Relaxed structures: Li2Ca

In Li2Ca, every Ca atom was replaced by Sr or Eu. Each began in the structure of Li2Ca, and the atoms and the lattice relaxed within its symmetry.

Li2Ca (Fd-3m), relaxed in r2SCAN (VASP):
{"group": "Fd-3m", "origin": 2, "cell": {"a": 8.824}, "sites": [["Ca", "8b", 0.125, 0.125, 0.625], ["Li", "16c", 0, 0, 0]]}

Li2Ca (Fd-3m), relaxed in vdW-DF-cx (SIESTA):
{"group": "Fd-3m", "origin": 2, "cell": {"a": 8.746}, "sites": [["Ca", "8b", 0.125, 0.125, 0.625], ["Li", "16c", 0, 0, 0]]}

Li2Sr (Fd-3m), relaxed in LDA (Quantum ESPRESSO):
{"group": "Fd-3m", "origin": 2, "cell": {"a": 8.892}, "sites": [["Li", "16c", 0, 0, 0], ["Sr", "8b", 0.125, 0.125, 0.625]]}

Li2Sr (Fd-3m), relaxed in r2SCAN (VASP):
{"group": "Fd-3m", "origin": 2, "cell": {"a": 9.28}, "sites": [["Li", "16c", 0, 0, 0], ["Sr", "8b", 0.125, 0.125, 0.625]]}

Li2Sr (Fd-3m), relaxed in vdW-DF-cx (SIESTA):
{"group": "Fd-3m", "origin": 2, "cell": {"a": 9.146}, "sites": [["Li", "16c", 0, 0, 0], ["Sr", "8b", 0.125, 0.125, 0.625]]}

Li2Eu (Fd-3m), spin-polarized, relaxed in r2SCAN (VASP):
{"group": "Fd-3m", "origin": 2, "cell": {"a": 8.803}, "sites": [["Eu", "8b", 0.125, 0.125, 0.625], ["Li", "16c", 0, 0, 0]]}

Li2Sr (Fd-3m), held on the lattice of Li2Ca, relaxed in PBEsol (VASP):
{"group": "Fd-3m", "origin": 2, "cell": {"a": 8.672}, "sites": [["Li", "16c", 0, 0, 0], ["Sr", "8b", 0.125, 0.125, 0.625]]}

Li2Sr (Fd-3m), held on the lattice of Li2Ca, relaxed in r2SCAN (VASP):
{"group": "Fd-3m", "origin": 2, "cell": {"a": 8.824}, "sites": [["Li", "16c", 0, 0, 0], ["Sr", "8b", 0.125, 0.125, 0.625]]}
